ScCuCoGa (F-43m)

This crystal was derived from ScIrCoGa (F-43m) by replacing Ir by Cu.

Method
We optimised the atoms and lattice with plane-wave r2SCAN in our DFT code, keeping the symmetry. For comparison we relaxed it with the hybrid HSE06 (our DFT code).

Computing times, on virtual CPUs of a shared AMD EPYC server
Method | k-points | One run
r2SCAN (our DFT code) | 11×11×11 | 33 s on 1 CPU
LAK (VASP) | 11×11×11 | not given
HSE06 (our DFT code) | 9×9×9 | 46 s on 4 CPUs
One run is the wall time to compute the 4-atom cell from scratch, at fixed geometry with those k-points, plus any analysis of its bands, orbitals and charges, which differs between methods.

The properties listed below are for a state with no moment on Co. The plasma energy is the unscreened one, from the bands' slopes on the Fermi surface, which was sampled on a fine grid of its own, and not on the k-mesh. It is not the plasmon's energy, which is shifted by transitions between bands. Among metals that have been measured, Drude fits to optical data mostly come within 10% of such values for simple and noble metals. They are up to about 40% lower for transition metals and their compounds, and lower still for strongly correlated ones. The resistivity is only the part that phonons cause in a perfect, ordered crystal, by the Boltzmann equation with harmonic phonons and no thermal expansion. In tests, half of 74 compounds measured 1.1 to 2 times r2SCAN's value, or 1.2 to 2.1 times PBEsol's, in part from their defects. A quarter measured more, carbides often several times as much, and a few about a third less than was computed. HSE06 tends to make a metal's bands too wide and its moments too large, so a GGA is often nearer to measurement. A review of the runs doubts the resistivity from phonons at 300 K (mean over directions), Drude plasma energy (mean over directions), formation energy and volume per atom from r2SCAN (our DFT code), HSE06 (our DFT code) and LAK (VASP), as a missing or small moment may come from starting with too little spin, or none.

Structure
data_ScCuCoGa
_symmetry_space_group_name_H-M 'F-43m'
_symmetry_Int_Tables_number 216
_cell_length_a 6.031
_cell_length_b 6.031
_cell_length_c 6.031
_cell_angle_alpha 90
_cell_angle_beta 90
_cell_angle_gamma 90
loop_
_atom_site_label
_atom_site_fract_x
_atom_site_fract_y
_atom_site_fract_z
Sc1 0 0 0
Co1 0.25 0.25 0.25
Ga1 0 0 0.5
Cu1 0.25 0.25 0.75

Properties
Property | Method and value
Formation energy (eV/atom) | r2SCAN gives −0.283, HSE06 gives −0.190
Volume per atom (Å³) | r2SCAN gives 13.71, HSE06 gives 13.87
Resistivity from phonons at 300 K (mean over directions), in μΩ cm | r2SCAN gives 33.5
Drude plasma energy (mean over directions), in eV | r2SCAN gives 4.67

It has no band gap in r2SCAN. It has none in HSE06 either. The machine-learned potential SevenNet-0 disagrees on the formation energy, giving −0.403 eV/atom.

Stability
At 0 K, r2SCAN finds no imaginary vibration in a supercell of 256 atoms, though the machine-learned potential SevenNet-0 finds it unstable, with imaginary vibration in a supercell of 32 atoms (down to 34i cm⁻¹).